Relaxed structures: K2H6SnO6

One point defect at a time was put into K2H6SnO6: H vacancy; Sn vacancy. The perfect cell has 60 atoms. Its lattice was held, and the atoms relaxed.

K2H6SnO6 (R-3), relaxed in HSE06:
{"group": "R-3", "cell": {"a": 6.746, "c": 12.24}, "sites": [["H", "18f", 0.0107, 0.5742, 0.8057], ["K", "6c", 0, 0, 0.2966], ["O", "18f", 0.0474, 0.4752, 0.7627], ["Sn", "3a", 0, 0, 0]]}

K2H6SnO6 (R-3), relaxed in PBEsol:
{"group": "R-3", "cell": {"a": 6.713, "c": 11.814}, "sites": [["H", "18f", 0.0056, 0.581, 0.8112], ["K", "6c", 0, 0, 0.2994], ["O", "18f", 0.0446, 0.4767, 0.7675], ["Sn", "3a", 0, 0, 0]]}

K2H6SnO6 (R-3), relaxed in r2SCAN:
{"group": "R-3", "cell": {"a": 6.56, "c": 12.582}, "sites": [["H", "18f", 0.0045, 0.5625, 0.804], ["K", "6c", 0, 0, 0.2886], ["O", "18f", 0.0403, 0.4616, 0.7599], ["Sn", "3a", 0, 0, 0]]}

A neutral H vacancy in K2H6SnO6 (R-3), 60-atom cell, spin-polarized, relaxed in HSE06:
59
Lattice="0 -7.7896 -4.0799 -6.746 3.8948 -4.0799 6.746 3.8948 -4.0799" pbc="T T T"
O 1.591 -0.558 -11.045
H -1.889 -0.564 -10.562
H 0.455 1.873 -10.553
H 1.388 -1.355 -10.523
O 1.274 -2.778 -9.315
O -3.037 0.291 -9.325
K -0.035 0.003 -8.616
Sn -0.011 -3.895 -8.124
K 3.396 -2.024 -7.706
K -3.383 -1.943 -7.729
K 0.004 3.844 -7.683
O 2.154 0.73 -7.11
O -0.326 -2.212 -6.962
O 6.4 -2.242 -6.982
O -4.64 0.844 -6.982
O -1.74 1.439 -6.995
O 3.045 3.607 -7.001
O -1.313 6.648 -7.014
O -1.298 -4.996 -6.937
O 1.603 -4.415 -6.924
H -1.94 0.641 -6.473
H 4.782 0.635 -6.501
H -5.223 1.419 -6.453
H 3.835 3.817 -6.467
H -2.909 3.853 -6.467
H 1.408 -5.233 -6.433
H -1.888 -4.423 -6.412
H 0.472 -1.999 -6.444
H -3.872 -3.839 -5.767
H 2.91 -3.825 -5.759
H -1.466 -1.388 -5.832
H 5.23 -1.386 -5.794
H -4.768 -0.571 -5.809
H 1.961 -0.598 -5.778
H 1.846 4.427 -5.761
H -1.402 5.226 -5.777
H -0.367 1.989 -5.742
O -4.958 -1.376 -5.291
O 1.761 -1.39 -5.251
O -2.065 -0.811 -5.317
O 4.643 -0.805 -5.278
O -3.078 -3.635 -5.236
O -6.41 2.203 -5.246
O -1.614 4.443 -5.237
O 0.366 2.212 -5.147
K 3.229 1.91 -4.603
K 0.023 -3.908 -4.52
K -3.359 1.98 -4.531
Sn -3.337 -1.903 -4.136
Sn 3.383 -1.929 -4.081
Sn 6.735 3.875 -4.082
K 0.005 -0.021 -3.618
O -1.742 -2.469 -2.945
O 3.043 -0.266 -2.903
H -0.456 -1.904 -1.692
H 1.861 0.535 -1.696
H -1.399 1.341 -1.706
O -1.607 0.533 -1.2
O 1.278 1.108 -1.166

A neutral H vacancy in K2H6SnO6 (R-3), 60-atom cell, spin-polarized, relaxed in r2SCAN:
59
Lattice="0 -7.5744 -4.1941 -6.5596 3.7872 -4.1941 6.5596 3.7872 -4.1941" pbc="T T T"
H -1.832 -0.618 -10.866
H 0.391 1.853 -10.865
H 1.409 -1.286 -10.84
O -2.896 0.235 -9.557
O 1.666 2.415 -9.592
O 1.24 -2.624 -9.544
K -0.028 0.002 -8.945
Sn -0.007 -3.792 -8.364
Sn -0.008 7.551 -8.387
K 3.303 -1.975 -7.823
K -3.288 -1.891 -7.84
K 0.008 3.744 -7.814
O 2.086 0.659 -7.321
O -4.939 -4.294 -7.197
O 1.628 -4.267 -7.174
O -0.39 -2.122 -7.195
O 6.166 -2.142 -7.215
O -4.524 0.745 -7.223
O -1.634 1.43 -7.231
O 2.899 3.562 -7.225
O -1.273 6.386 -7.233
H 4.705 0.649 -6.697
H -1.841 0.654 -6.674
H -5.083 1.316 -6.66
H -2.887 3.777 -6.67
H 3.674 3.755 -6.659
H 1.427 -5.064 -6.646
H -1.836 -4.378 -6.629
H 0.395 -1.918 -6.649
H -1.436 -1.285 -5.96
H -3.718 -3.771 -5.898
H 2.879 -3.761 -5.909
H 5.089 -1.283 -5.935
H -4.699 -0.588 -5.949
H 1.842 -0.596 -5.922
H -0.28 1.89 -5.913
H 1.798 4.375 -5.905
H -1.414 5.049 -5.92
O 1.248 -6.426 -5.355
O 1.647 -1.38 -5.374
O -2.013 -0.712 -5.413
O 4.522 -0.708 -5.385
O -6.163 2.103 -5.361
O -1.635 4.285 -5.351
O 4.931 4.266 -5.386
O -2.944 -3.589 -5.325
O 0.427 2.111 -5.281
K -3.267 1.921 -4.757
K 3.181 1.862 -4.813
K 0.018 -3.803 -4.746
Sn 3.284 -1.877 -4.202
Sn -3.254 -1.846 -4.231
K 0.006 -0.016 -3.63
O -1.626 -2.365 -3.055
O 2.89 -0.219 -3.022
O -1.265 2.63 -2.987
H -0.382 -1.885 -1.72
H 1.81 0.581 -1.725
H -1.415 1.265 -1.733

A neutral Sn vacancy in K2H6SnO6 (R-3), 60-atom cell, relaxed in HSE06:
59
Lattice="0 -7.7896 -4.0799 -6.746 3.8948 -4.0799 6.746 3.8948 -4.0799" pbc="T T T"
H 0.698 -0.147 -10.864
O -0.721 0.563 -10.761
O -1.532 -0.646 -10.709
O 1.585 -0.616 -10.716
H 1.407 -1.442 -10.214
H -2.226 -0.39 -10.042
H -1.427 1.918 -9.846
H -1.345 -2.337 -9.73
O 1.759 2.472 -9.345
O -3.387 0.063 -9.039
K 0.037 0.092 -8.306
Sn -0.003 -3.893 -8.159
Sn 3.37 1.947 -8.159
K -0.014 3.926 -7.871
K 3.602 -2.159 -7.704
K -3.611 -2.245 -7.629
O -1.401 -4.934 -7.057
O 3.033 3.701 -7.113
O 4.98 1.425 -6.968
O 1.538 -4.574 -6.944
O -0.242 -2.279 -6.914
O 2.129 0.941 -6.852
O -4.846 1.23 -6.892
O -1.909 1.376 -6.836
H -2.65 3.936 -6.621
H 3.849 3.965 -6.646
H 4.782 0.591 -6.517
H -1.888 -4.366 -6.431
H 0.587 -2.051 -6.446
H -2.118 0.54 -6.37
H 1.521 1.531 -6.367
H -1.53 -1.527 -5.87
H 2.109 -0.537 -5.868
H -0.596 2.055 -5.797
H 1.881 4.37 -5.809
H -4.788 -0.591 -5.72
H -3.852 -3.962 -5.59
H 2.645 -3.934 -5.617
O 1.9 -1.374 -5.403
O -2.136 -0.937 -5.382
O 4.838 -1.23 -5.343
O 0.232 2.282 -5.328
O -1.545 4.575 -5.292
O 1.396 4.939 -5.182
O -3.035 -3.698 -5.124
K 3.601 2.247 -4.609
K -3.608 2.161 -4.534
K 0.007 -3.91 -4.378
Sn 3.367 -1.948 -4.08
K -0.044 -0.084 -3.931
O 3.381 -0.063 -3.198
H 1.338 2.338 -2.506
H 1.418 -1.918 -2.39
H 2.219 0.391 -2.197
H -1.413 1.444 -2.023
O 0.712 -0.564 -1.477
O -1.592 0.617 -1.521
O 1.524 0.644 -1.53
H -0.706 0.147 -1.373

A neutral Sn vacancy in K2H6SnO6 (R-3), 60-atom cell, relaxed in r2SCAN:
59
Lattice="0 -7.5744 -4.1941 -6.5596 3.7872 -4.1941 6.5596 3.7872 -4.1941" pbc="T T T"
H 0.745 -0.088 -11.257
O -0.647 0.654 -11.159
O -1.446 -0.598 -11.148
O 1.626 -0.589 -11.117
H 1.422 -1.368 -10.553
H -2.104 -0.383 -10.427
H -1.357 2.018 -10.104
H -1.351 -2.284 -9.996
O 1.362 -2.703 -9.49
O 1.629 2.355 -9.548
O -3.198 0.035 -9.317
K 0.059 0.103 -8.701
Sn -0.004 -3.786 -8.387
Sn 3.277 1.894 -8.388
K 0.009 3.994 -8.022
K -3.442 -2.154 -7.758
K 3.451 -2.084 -7.815
O 2.865 3.628 -7.318
O 1.553 -4.415 -7.151
O -0.324 -2.162 -7.167
O 2.087 0.808 -7.091
O -4.697 1.058 -7.111
O -1.758 1.378 -7.107
H -2.642 3.848 -6.807
H 3.663 3.886 -6.812
H 4.741 0.628 -6.715
H -1.83 -4.3 -6.636
H 0.465 -1.973 -6.617
H -1.983 0.579 -6.58
H 1.492 1.39 -6.576
H -1.499 -1.388 -6.004
H 1.976 -0.579 -6
H -0.471 1.976 -5.963
H -4.748 -0.625 -5.865
H 1.823 4.3 -5.944
H -3.669 -3.885 -5.77
H 2.635 -3.845 -5.773
O 1.75 -1.376 -5.473
O 4.69 -1.055 -5.469
O -2.094 -0.806 -5.489
O 0.319 2.167 -5.413
O -1.56 4.418 -5.431
O -2.871 -3.627 -5.264
K -3.458 2.086 -4.765
K 3.435 2.156 -4.823
K -0.014 -3.991 -4.556
Sn 3.276 -1.892 -4.193
K -0.066 -0.098 -3.879
O 3.19 -0.032 -3.263
O -1.37 2.703 -3.09
O -1.635 -2.352 -3.033
H 1.343 2.288 -2.584
H 1.35 -2.014 -2.476
H 2.097 0.385 -2.153
H -1.429 1.371 -2.027
O -1.634 0.591 -1.464
O 0.64 -0.651 -1.422
O 1.438 0.6 -1.432
H -0.753 0.09 -1.324
